Relaxed structures: W3Ge2Si4

The outermost plane of Si on both faces of a (100) film of W3Ge2Si4 was replaced by V, Ta or Pt. The film has 18 atoms in its cell. They relaxed, at the in-plane lattice that an earlier step gave it.

A (100) film of W3Ge2Si4, about 12 Å thick ({112} on the underlying tetragonal axes), relaxed in LDA (GPAW):
18
Lattice="4.5561 0 0 0 4.5547 0 0 0 24.2228" pbc="T T F"
Si 2.278 3.191 6.53
W 0 2.413 7.322
Ge 2.278 1.109 7.705
Si 0 0.055 8.45
W 2.278 3.444 9.192
Si 0 2.334 9.795
Ge 2.278 1.165 10.445
W 0 4.551 11.117
Si 2.278 3.441 11.803
Si 0 2.259 12.42
W 2.278 1.148 13.106
Ge 0 4.535 13.778
Si 2.278 3.365 14.427
W 0 2.256 15.031
Si 2.278 1.089 15.773
Ge 0 0.036 16.518
W 2.278 3.286 16.901
Si 0 2.508 17.692

A (100) film of W3Ge2Si4, about 12 Å thick ({112} on the underlying tetragonal axes), with V for the outermost Si, relaxed in LDA (GPAW):
18
Lattice="4.5561 0 0 0 4.5547 0 0 0 24.1622" pbc="T T F"
V 2.278 3.339 6.582
Ge 2.278 1.1 7.388
W 0 2.383 7.37
Si 0 0.084 8.461
W 2.278 3.449 9.087
Si 0 2.339 9.813
Ge 2.278 1.152 10.355
W 0 4.546 11.11
Si 2.278 3.452 11.775
Si 0 2.247 12.387
W 2.278 1.154 13.053
Ge 0 4.548 13.807
Si 2.278 3.361 14.349
W 0 2.25 15.075
Si 2.278 1.061 15.701
Ge 0 0.045 16.774
W 2.278 3.317 16.792
V 0 2.361 17.581

A (100) film of W3Ge2Si4, about 12 Å thick ({112} on the underlying tetragonal axes), with Ta for the outermost Si, relaxed in LDA (GPAW):
18
Lattice="4.5561 0 0 0 4.5547 0 0 0 24.1622" pbc="T T F"
Ta 2.278 3.413 6.436
W 0 2.359 7.333
Ge 2.278 1.15 7.495
Si 0 0.059 8.436
W 2.278 3.454 9.096
Si 0 2.335 9.792
Ge 2.278 1.155 10.38
W 0 4.542 11.1
Si 2.278 3.455 11.785
Si 0 2.245 12.378
W 2.278 1.158 13.062
Ge 0 4.545 13.782
Si 2.278 3.364 14.371
W 0 2.245 15.067
Si 2.278 1.086 15.726
Ge 0 4.55 16.667
W 2.278 3.34 16.829
Ta 0 2.287 17.727

A (100) film of W3Ge2Si4, about 12 Å thick ({112} on the underlying tetragonal axes), with Pt for the outermost Si, relaxed in LDA (GPAW):
18
Lattice="4.5561 0 0 0 4.5547 0 0 0 24.1622" pbc="T T F"
Pt 2.278 3.639 6.389
Ge 2.278 1.279 7.341
W 0 2.474 7.36
Si 0 0.132 8.484
W 2.278 3.412 9.129
Si 0 2.354 9.803
Ge 2.278 1.135 10.337
W 0 0.004 11.111
Si 2.278 3.441 11.773
Si 0 2.258 12.39
W 2.278 1.14 13.051
Ge 0 0.01 13.825
Si 2.278 3.345 14.359
W 0 2.288 15.033
Si 2.278 1.013 15.678
W 2.278 3.225 16.802
Ge 0 4.42 16.821
Pt 0 2.061 17.773
